WMoSe2S2 (P1)

WMoSe2S2 was modelled from WMoSe4 (Cm; itself made from MoSe2 by substitution) by replacing 50% of the Se by S in an ordered pattern.

We optimised the atoms and lattice with plane-wave r2SCAN+D3(BJ) in our DFT code. For comparison we relaxed it with the hybrid HSE06+D3(BJ) (our DFT code).

Computing times, on virtual CPUs of a shared AMD EPYC server
Method | k-points | One run
r2SCAN+D3(BJ) (our DFT code) | 4×4×4 | 2.1 min on 1 CPU
r2SCAN+D3(BJ) (VASP) | 4×4×4 | not given
r2SCAN+rVV10 (our DFT code) | 4×4×4 | 81 s on 2 CPUs
HLE17 (VASP) | 4×4×4 | not given
r2SCAN50 (VASP) | 3×3×2 | not given
HSE06+D3(BJ) (our DFT code) | 3×3×3 | 94 s on 2 CPUs
One run is the wall time to compute the 12-atom cell from scratch, at fixed geometry with those k-points, plus any analysis of its bands, orbitals and charges, which differs between methods. Semilocal runs correct the energies, forces and stresses of HSE06+D3(BJ) (our DFT code) for a coarse k-mesh, and a single run's time leaves them out.

Spin-orbit coupling is left out of the properties listed below, though the crystal holds W. The formation energy's elemental references include the S8 molecule. HSE06+D3(BJ) (our DFT code): In tests on layered crystals, this functional made a layer's own lattice about 1% too small, and put the layers about 3% too close. The HSE06+D3(BJ) k-mesh is coarse, which can put its gap about 0.05 eV off.

The crystal is triclinic (P1). Its primitive cell in extended XYZ format, in Å:
12
Lattice="-0.0645 6.4599 -0.0169 0.7761 3.2367 -5.553 -6.4426 -1.5521 0.0824" pbc="T T T"
Se -4.127 3.318 -4.303
Se -1.094 8.06 -4.89
Se -4.513 1.701 -1.526
Se -1.485 6.442 -2.113
S -4.357 6.542 -4.339
S -0.863 4.836 -4.845
S -4.741 4.924 -1.57
S -1.254 3.218 -2.078
Mo 0.085 4.847 -0.943
Mo -6.317 0.064 -0.851
W -5.932 1.682 -3.615
W -5.969 4.913 -3.624

At 0 K, r2SCAN+D3(BJ) finds no imaginary vibration at the zone centre.

Property | Method and value
Band gap (eV) | r2SCAN+D3(BJ) gives 1.03, HSE06+D3(BJ) gives 1.22
Formation energy (eV/atom) | r2SCAN+D3(BJ) gives −0.861, HSE06+D3(BJ) gives −0.875
Volume per atom (Å³) | r2SCAN+D3(BJ) gives 19.24, HSE06+D3(BJ) gives 17.80
Bulk modulus (GPa) | HSE06+D3(BJ) gives 73

In r2SCAN+D3(BJ) the gap is indirect; the valence edge is mainly Mo d and W d. r2SCAN50 typically makes a semiconductor's gap 2.2 eV too wide. The hybrid r2SCAN50 in the program VASP disagrees on the band gap, giving 3.29 eV. The tight-binding model GFN1-xTB disagrees on the bulk modulus, giving 54 GPa.